Relaxed structures: Mo4SSeTe6

One point defect at a time was put into a sheet of Mo4SSeTe6: Mo vacancy (next to 2 Mo, 1 S and 5 Te); Te-on-Mo antisite (next to 2 Mo, 1 Se and 5 Te); Te vacancy (site 3 of 6). The perfect cell has 24 atoms. Its lattice was held, and the atoms relaxed.

A sheet of Mo4SSeTe6, relaxed in PBEsol:
24
Lattice="3.3566 6.1809 0 -6.7132 0 0 0 0 23.2819" pbc="T T F"
Te -3.357 3.348 6.364
Te 0 3.348 6.364
Te -5.035 0.276 6.771
Te -1.678 0.276 6.771
Mo -5.035 2.586 8.32
Mo -1.678 2.586 8.32
Mo -3.357 5.028 8.451
Mo 0 5.028 8.451
S -3.357 1.174 9.419
S 0 1.174 9.419
Te -1.678 4.279 10.422
Te 1.678 4.279 10.422
Te -5.035 1.152 12.947
Te -1.678 1.152 12.947
Te -3.357 4.213 13.613
Te 0 4.213 13.613
Mo -3.357 1.805 14.941
Mo 0 1.805 14.941
Mo -1.678 5.774 15.156
Mo 1.678 5.774 15.156
Te -1.678 3.348 16.569
Te 1.678 3.348 16.569
Se -3.357 0.219 16.895
Se 0 0.219 16.895

A neutral Mo vacancy (next to 2 Mo, 1 S and 5 Te) in a sheet of Mo4SSeTe6, 24-atom cell, relaxed in PBEsol:
23
Lattice="3.3566 6.1809 0 -6.7132 0 0 0 0 23.2819" pbc="T T F"
Te 0 2.538 6.499
Te -3.357 3.19 6.475
Te -4.942 0.039 6.848
Te -1.772 0.039 6.848
Mo -4.793 2.266 8.535
Mo -1.92 2.266 8.535
Mo -3.357 4.843 8.528
S 0 1.013 9.585
S -3.357 1.053 9.819
Te -1.543 4.226 10.326
Te 1.543 4.226 10.326
Te -5.037 1.38 12.839
Te -1.676 1.38 12.839
Te -3.357 4.427 13.455
Te 0 4.438 13.505
Mo -3.357 2.025 14.828
Mo 0 2.032 14.836
Mo -1.679 5.996 15.043
Mo 1.679 5.996 15.043
Te -1.685 3.57 16.454
Te 1.685 3.57 16.454
Se -3.357 0.435 16.783
Se 0 0.435 16.782

A neutral Te-on-Mo antisite (next to 2 Mo, 1 Se and 5 Te) in a sheet of Mo4SSeTe6, 24-atom cell, relaxed in PBEsol:
24
Lattice="3.3566 6.1809 0 -6.7132 0 0 0 0 23.2819" pbc="T T F"
Te -3.417 3.2 6.195
Te -0.06 3.2 6.197
Te -5.093 0.131 6.613
Te -1.74 0.13 6.612
Mo -5.095 2.447 8.155
Mo -1.741 2.445 8.154
Mo -3.414 4.877 8.284
Mo -0.059 4.873 8.291
S -3.418 1.036 9.262
S -0.058 1.037 9.264
Te -1.745 4.142 10.266
Te 1.627 4.153 10.268
Te -4.693 1.077 12.836
Te -1.775 1.348 13.266
Te -0.022 4.482 13.506
Te -3.445 4.498 13.81
Te 0.488 2.007 15.19
Mo -3.474 2.069 15.209
Mo -1.483 5.817 15.264
Mo 1.323 5.83 15.323
Te -1.704 3.498 16.797
Se -0.092 0.009 17.021
Se -3.456 0.492 17.153
Te 1.926 3.724 17.154

A neutral Te vacancy (site 3 of 6) in a sheet of Mo4SSeTe6, 24-atom cell, relaxed in PBEsol:
23
Lattice="3.3566 6.1809 0 -6.7132 0 0 0 0 23.2819" pbc="T T F"
Te -3.379 3.358 6.275
Te 0.022 3.358 6.275
Te -1.678 0.287 6.707
Mo -1.678 2.71 8.212
Mo -5.035 2.559 8.258
Mo -3.419 5.032 8.395
Mo 0.063 5.032 8.395
S -3.36 1.143 9.188
S 0.004 1.143 9.188
Te 1.678 4.215 10.32
Te -1.678 4.359 10.343
Te -5.035 1.154 13.047
Te -1.678 1.153 13.048
Te -3.36 4.204 13.681
Te 0.003 4.204 13.681
Mo -3.357 1.8 15.038
Mo 0 1.8 15.038
Mo -1.678 5.763 15.244
Mo 1.678 5.766 15.25
Te -1.678 3.344 16.665
Te 1.678 3.344 16.667
Se -3.359 0.207 16.986
Se 0.002 0.207 16.986
